BeZnS2 (Pna21)

The starting structure is a calculated one from the Alexandria database (agm003046733).

How was it computed?
We optimised the atoms and lattice with plane-wave HSE06 in our DFT code, keeping the symmetry. For comparison we relaxed it with r2SCAN (our DFT code) and the machine-learned potential PET-OMAD-S.

Computing times, on virtual CPUs of a shared AMD EPYC server
Method | k-points | One run
HSE06 (our DFT code) | 4×3×4 | 98 s on 2 CPUs
HSE06 (VASP) | 3×2×3 | not given
r2SCAN (our DFT code) | 4×3×4 | 54 s on 1 CPU
r2SCAN+D3(BJ) (our DFT code) | 4×3×4 | 34 s on 1 CPU
SCAN+rVV10 (VASP) | 4×3×4 | not given
HISS (our DFT code) | 3×2×3 | 1.8 min on 1 CPU
PET-OMAD-S | n/a | under 1 s on 1 CPU
One run is the wall time to compute the 16-atom cell from scratch, at fixed geometry with those k-points, plus any analysis of its bands, orbitals and charges, which differs between methods. Semilocal runs correct the energies, forces and stresses of HSE06 (VASP) and HISS (our DFT code) for a coarse k-mesh, and a single run's time leaves them out.

The formation energy's elemental references include the S8 molecule.

Where are the atoms?
The crystal is orthorhombic (Pna21). Its primitive cell in fractional coordinates:
a, b, c = 6.246, 7.272, 5.954 Å; α, β, γ = 90°, 90°, 90°
Be 0.0764 0.6256 0.0016
Be 0.9236 0.3744 0.5016
Be 0.4236 0.1256 0.5016
Be 0.5764 0.8744 0.0016
S 0.0654 0.6083 0.646
S 0.9346 0.3917 0.146
S 0.4346 0.1083 0.146
S 0.5654 0.8917 0.646
S 0.1 0.1416 0.6078
S 0.9 0.8584 0.1078
S 0.4 0.6416 0.1078
S 0.6 0.3584 0.6078
Zn 0.0881 0.1237 0.0004
Zn 0.9119 0.8763 0.5004
Zn 0.4119 0.6237 0.5004
Zn 0.5881 0.3763 0.0004

What is known of its stability?
At 0 K, PBEsol in our DFT code finds no imaginary vibration at the zone centre.

What does the calculation predict?
Property | HSE06 | r2SCAN | PET-OMAD-S
Band gap (eV) | 4.65 | 4.03 | n/a
Formation energy (eV/atom) | −1.070 | −1.106 | −0.961
Volume per atom (Å³) | 16.90 | 16.82 | 16.50
Bulk modulus (GPa) | n/a | n/a | 84
Harmonic-mean hole mass (m_e) | n/a | 0.58 | n/a
Shear modulus (GPa) | n/a | n/a | 46

In HSE06 the gap is indirect; the valence edge is mainly S p.